Computed properties of Ti5Fe4Ir (P4/mmm)

Ti5Fe4Ir was derived from Ti5Fe4Rh (P4/mmm) by replacing Rh by Ir.

Our DFT code relaxed the cell in r2SCAN, with our DFT code's soft PAW datasets, plane waves to 500 eV, Gaussian smearing of 0.1 eV. That geometry also served for LDA+SOC (VASP). A copy was also relaxed with PBEsol (our DFT code).

Computing times, on virtual CPUs of a shared AMD EPYC server
Method | k-points | One run
r2SCAN (our DFT code) | 10×10×2 | 2.2 min on 1 CPU
PBEsol (our DFT code) | 10×10×2 | 74 s on 1 CPU
LDA+SOC (VASP) | 10×10×2 | not given
r2SCAN+rVV10 (our DFT code) | 10×10×2 | 80 s on 1 CPU
PBEsol+DMFT (w2dynamics) | 12×12×2 | not given
One run is the wall time to compute the 10-atom cell from scratch, at fixed geometry with those k-points, plus any analysis of its bands, orbitals and charges, which differs between methods. DMFT's k-points and times are for primitive cells, which can have fewer atoms, and one run covers its bands and all the iterations of its loop.

r2SCAN tends to overstate a metal's moments. The density of states is a broadened average over interpolated bands, and can be 20% or more from the value at the Fermi level itself. Bulk Ti5Fe4Ir was computed with parallel spins. At its relaxed geometry under PBEsol, one antiparallel start ends within 15 meV per magnetic atom, so the true order is left open. That test may not hold for r2SCAN, which finds much larger moments.

data_Ti5Fe4Ir
_symmetry_space_group_name_H-M 'P4/mmm'
_symmetry_Int_Tables_number 123
_cell_length_a 3
_cell_length_b 3
_cell_length_c 15.146
_cell_angle_alpha 90
_cell_angle_beta 90
_cell_angle_gamma 90
loop_
_atom_site_label
_atom_site_fract_x
_atom_site_fract_y
_atom_site_fract_z
Ti1 0 0 0
Ti2 0 0 0.1967
Ti3 0 0 0.3911
Fe1 0.5 0.5 0.0992
Fe2 0.5 0.5 0.2987
Ir1 0.5 0.5 0.5

Property | Method and value
Formation energy (eV/atom) | PBEsol gives −0.545
Spin moment per atom (μB) | PBEsol gives 0.06, LDA+SOC gives 0.06
Volume per atom (Å³) | PBEsol gives 12.86
Bulk modulus (GPa) | PBEsol gives 214
Density of states at E_F (states/eV per atom) | PBEsol gives 0.62, LDA+SOC gives 0.73

The hybrid HSE06 in our DFT code has no result, as its electronic state failed the program's own checks. The hybrid HSEsol in our DFT code has no result, as its electronic state failed the program's own checks. Dynamical mean-field theory (PBEsol+DMFT in w2dynamics; U = 6.6 eV and J = 0.82 eV on Fe d; U = 3.7 eV and J = 0.57 eV on Ti d) describes the paramagnet at 600 K. Such results depend on U and J. The paramagnet is a Fermi liquid. It has a mass enhancement of 1.5 and no large unscreened d moment.

At 0 K, PBEsol finds no imaginary vibration at the zone centre.